Relaxed structures: VRh3

In VRh3, a fraction x of the V atoms was replaced by Sb. Every composition used one cell of 16 atoms with 4 of these sites, and the atoms and the lattice relaxed.

VRh3 (Pm-3m), relaxed in r2SCAN (VASP):
{"group": "Pm-3m", "cell": {"a": 3.779}, "sites": [["Rh", "3c", 0, 0.5, 0.5], ["V", "1a", 0, 0, 0]]}

V3SbRh12 (Im-3m), relaxed in PBEsol (GPAW):
{"group": "Im-3m", "cell": {"a": 7.608}, "sites": [["Rh", "24h", 0, 0.2553, 0.2553], ["Sb", "2a", 0, 0, 0], ["V", "6b", 0, 0, 0.5]]}

VSbRh6 (P4/mmm), relaxed in r2SCAN (VASP):
{"group": "P4/mmm", "cell": {"a": 5.471, "c": 3.827}, "sites": [["Rh", "2f", 0, 0.5, 0], ["Rh", "4k", 0.2609, 0.2609, 0.5], ["Sb", "1a", 0, 0, 0], ["V", "1c", 0.5, 0.5, 0]]}

VSbRh6 (P4/mmm), relaxed in PBEsol (GPAW):
{"group": "P4/mmm", "cell": {"a": 5.453, "c": 3.813}, "sites": [["Rh", "2f", 0, 0.5, 0], ["Rh", "4k", 0.261, 0.261, 0.5], ["Sb", "1a", 0, 0, 0], ["V", "1c", 0.5, 0.5, 0]]}

VSb3Rh12 (Im-3m), relaxed in PBEsol (GPAW):
{"group": "Im-3m", "cell": {"a": 7.758}, "sites": [["Rh", "24h", 0, 0.2446, 0.2446], ["Sb", "6b", 0, 0, 0.5], ["V", "2a", 0, 0, 0]]}

SbRh3 (Pm-3m), relaxed in r2SCAN (VASP):
{"group": "Pm-3m", "cell": {"a": 3.929}, "sites": [["Rh", "3c", 0, 0.5, 0.5], ["Sb", "1a", 0, 0, 0]]}

SbRh3 (Pm-3m), relaxed in PBEsol (GPAW):
{"group": "Pm-3m", "cell": {"a": 3.915}, "sites": [["Rh", "3c", 0, 0.5, 0.5], ["Sb", "1a", 0, 0, 0]]}
